Relaxed structures: YAuSe2

In YAuSe2, every Se atom was replaced by S or Te. Each began in the structure of YAuSe2, and the atoms and the lattice relaxed within its symmetry.

YAuSe2 (C2/m), relaxed in rev-vdW-DF2 (VASP):
{"group": "C2/m", "cell": {"a": 7.301, "b": 4.213, "c": 8.174, "beta": 107.18}, "sites": [["Au", "2d", 0, 0.5, 0.5], ["Se", "4i", 0.1038, 0.5, 0.8094], ["Y", "2a", 0, 0, 0]]}

YAuSe2 (C2/m), relaxed in r2SCAN (VASP):
{"group": "C2/m", "cell": {"a": 7.367, "b": 4.252, "c": 8.125, "beta": 107.48}, "sites": [["Au", "2d", 0, 0.5, 0.5], ["Se", "4i", 0.1038, 0.5, 0.8098], ["Y", "2a", 0, 0, 0]]}

YAuSe2 (C2/m), relaxed in HSE06 (VASP):
{"group": "C2/m", "cell": {"a": 7.403, "b": 4.27, "c": 8.108, "beta": 107.63}, "sites": [["Au", "2d", 0, 0.5, 0.5], ["Se", "4i", 0.1042, 0.5, 0.8115], ["Y", "2a", 0, 0, 0]]}

YAuS2 (R-3m), relaxed in PBEsol (Quantum ESPRESSO):
{"group": "R-3m", "cell": {"a": 4.056, "c": 21.873}, "sites": [["Au", "3b", 0, 0, 0.5], ["S", "6c", 0, 0, 0.3962], ["Y", "3a", 0, 0, 0]]}

YAuS2 (started in R-3m), relaxed in rev-vdW-DF2 (VASP):
{"group": "C2/m", "cell": {"a": 7.037, "b": 4.062, "c": 7.74, "beta": 107.55}, "sites": [["Au", "2d", 0, 0.5, 0.5], ["S", "4i", 0.104, 0.5, 0.8107], ["Y", "2a", 0, 0, 0]]}

YAuS2 (started in R-3m), relaxed in HSE06 (VASP):
{"group": "C2/m", "cell": {"a": 7.128, "b": 4.115, "c": 7.695, "beta": 108.02}, "sites": [["Au", "2d", 0, 0.5, 0.5], ["S", "4i", 0.1041, 0.5, 0.8127], ["Y", "2a", 0, 0, 0]]}

YAuTe2 (started in R-3m), relaxed in rev-vdW-DF2 (VASP):
{"group": "C2/m", "cell": {"a": 7.736, "b": 4.465, "c": 8.848, "beta": 106.88}, "sites": [["Au", "2d", 0, 0.5, 0.5], ["Te", "4i", 0.1018, 0.5, 0.8044], ["Y", "2a", 0, 0, 0]]}

YAuTe2 (started in R-3m), relaxed in r2SCAN (VASP):
{"group": "C2/m", "cell": {"a": 7.848, "b": 4.53, "c": 8.792, "beta": 107.25}, "sites": [["Au", "2d", 0, 0.5, 0.5], ["Te", "4i", 0.102, 0.5, 0.8051], ["Y", "2a", 0, 0, 0]]}

YAuTe2 (started in R-3m), relaxed in HSE06 (VASP):
{"group": "C2/m", "cell": {"a": 7.871, "b": 4.543, "c": 8.774, "beta": 107.36}, "sites": [["Au", "2d", 0, 0.5, 0.5], ["Te", "4i", 0.1024, 0.5, 0.8066], ["Y", "2a", 0, 0, 0]]}

YAuS2 (C2/m), held on the lattice of YAuSe2, relaxed in PBEsol (Quantum ESPRESSO):
{"group": "C2/m", "cell": {"a": 7.287, "b": 4.204, "c": 8.072, "beta": 107.35}, "sites": [["Au", "2d", 0, 0.5, 0.5], ["S", "4i", 0.1031, 0.5, 0.8079], ["Y", "2a", 0, 0, 0]]}

YAuS2 (C2/m), held on the lattice of YAuSe2, relaxed in rev-vdW-DF2 (VASP):
{"group": "C2/m", "cell": {"a": 7.301, "b": 4.213, "c": 8.175, "beta": 107.21}, "sites": [["Au", "2d", 0, 0.5, 0.5], ["S", "4i", 0.1031, 0.5, 0.8085], ["Y", "2a", 0, 0, 0]]}

YAuS2 (C2/m), held on the lattice of YAuSe2, relaxed in r2SCAN (VASP):
{"group": "C2/m", "cell": {"a": 7.367, "b": 4.252, "c": 8.126, "beta": 107.51}, "sites": [["Au", "2d", 0, 0.5, 0.5], ["S", "4i", 0.103, 0.5, 0.8085], ["Y", "2a", 0, 0, 0]]}

YAuS2 (C2/m), held on the lattice of YAuSe2, relaxed in HSE06 (VASP):
{"group": "C2/m", "cell": {"a": 7.403, "b": 4.271, "c": 8.108, "beta": 107.63}, "sites": [["Au", "2d", 0, 0.5, 0.5], ["S", "4i", 0.1037, 0.5, 0.8103], ["Y", "2a", 0, 0, 0]]}
